Relaxed structures: SrGa2H2

One point defect at a time was put into SrGa2H2: Ga vacancy; Sr vacancy. The perfect cell has 40 atoms. Its lattice was held, and the atoms relaxed.

SrGa2H2 (P-3m1), relaxed in r2SCAN (VASP):
{"group": "P-3m1", "cell": {"a": 4.378, "c": 4.726}, "sites": [["Ga", "2d", "1/3", "2/3", 0.5366], ["H", "2d", "1/3", "2/3", 0.8914], ["Sr", "1a", 0, 0, 0]]}

A neutral Ga vacancy in SrGa2H2 (P-3m1), 40-atom cell, relaxed in r2SCAN (VASP):
{"group": "P3m1", "cell": {"a": 8.756, "c": 9.452}, "sites": [["Ga", "1a", 0, 0, 0.7345], ["Ga", "1c", "2/3", "1/3", 0.2713], ["Ga", "1c", "2/3", "1/3", 0.7761], ["Ga", "3d", 0.1673, 0.3347, 0.7658], ["Ga", "3d", 0.171, 0.3419, 0.2675], ["Ga", "3d", 0.5012, 0.0024, 0.7324], ["Ga", "3d", 0.5019, 0.0037, 0.2307], ["H", "1a", 0, 0, 0.0086], ["H", "1a", 0, 0, 0.5512], ["H", "1c", "2/3", "1/3", 0.4483], ["H", "1c", "2/3", "1/3", 0.9511], ["H", "3d", 0.1654, 0.3309, 0.4451], ["H", "3d", 0.1694, 0.3387, 0.9424], ["H", "3d", 0.5008, 0.0016, 0.0539], ["H", "3d", 0.5015, 0.0031, 0.5545], ["Sr", "1b", "1/3", "2/3", 0.517], ["Sr", "1b", "1/3", "2/3", 0.9985], ["Sr", "3d", 0.3149, 0.1574, 0.0046], ["Sr", "3d", 0.3322, 0.1661, 0.5067]]}

A neutral Ga vacancy in SrGa2H2 (P-3m1), 40-atom cell, relaxed in PBEsol (VASP):
{"group": "P3m1", "cell": {"a": 8.708, "c": 9.162}, "sites": [["Ga", "1a", 0, 0, 0.7396], ["Ga", "1c", "2/3", "1/3", 0.2708], ["Ga", "1c", "2/3", "1/3", 0.7749], ["Ga", "3d", 0.1674, 0.3349, 0.7657], ["Ga", "3d", 0.1693, 0.3385, 0.2653], ["Ga", "3d", 0.5008, 0.0015, 0.7339], ["Ga", "3d", 0.5018, 0.0036, 0.2314], ["H", "1a", 0, 0, 0.547], ["H", "1a", 0, 0, 0.9994], ["H", "1c", "2/3", "1/3", 0.4549], ["H", "1c", "2/3", "1/3", 0.9573], ["H", "3d", 0.1646, 0.3291, 0.4507], ["H", "3d", 0.169, 0.338, 0.9497], ["H", "3d", 0.5009, 0.0018, 0.0469], ["H", "3d", 0.5012, 0.0023, 0.5487], ["Sr", "1b", "1/3", "2/3", 0.5144], ["Sr", "1b", "1/3", "2/3", 0.9992], ["Sr", "3d", 0.3181, 0.159, 0.0027], ["Sr", "3d", 0.3316, 0.1658, 0.5082]]}

A neutral Sr vacancy in SrGa2H2 (P-3m1), 40-atom cell, relaxed in r2SCAN (VASP):
{"group": "P-3m1", "cell": {"a": 8.756, "c": 9.452}, "sites": [["Ga", "2d", "1/3", "2/3", 0.2712], ["Ga", "2d", "1/3", "2/3", 0.7677], ["Ga", "6i", 0.1644, 0.3288, 0.2254], ["Ga", "6i", 0.1656, 0.3313, 0.7314], ["H", "2d", "1/3", "2/3", 0.4487], ["H", "2d", "1/3", "2/3", 0.9444], ["H", "6i", 0.1681, 0.3363, 0.5529], ["H", "6i", 0.1713, 0.3426, 0.0525], ["Sr", "1b", 0, 0, 0.5], ["Sr", "3e", 0, 0.5, 0], ["Sr", "3f", 0, 0.5, 0.5]]}

A neutral Sr vacancy in SrGa2H2 (P-3m1), 40-atom cell, relaxed in PBEsol (VASP):
{"group": "P-3m1", "cell": {"a": 8.708, "c": 9.162}, "sites": [["Ga", "2d", "1/3", "2/3", 0.269], ["Ga", "2d", "1/3", "2/3", 0.7671], ["Ga", "6i", 0.1641, 0.3283, 0.2247], ["Ga", "6i", 0.1657, 0.3315, 0.7328], ["H", "2d", "1/3", "2/3", 0.4537], ["H", "2d", "1/3", "2/3", 0.951], ["H", "6i", 0.1681, 0.3363, 0.547], ["H", "6i", 0.1706, 0.3412, 0.0447], ["Sr", "1b", 0, 0, 0.5], ["Sr", "3e", 0, 0.5, 0], ["Sr", "3f", 0, 0.5, 0.5]]}
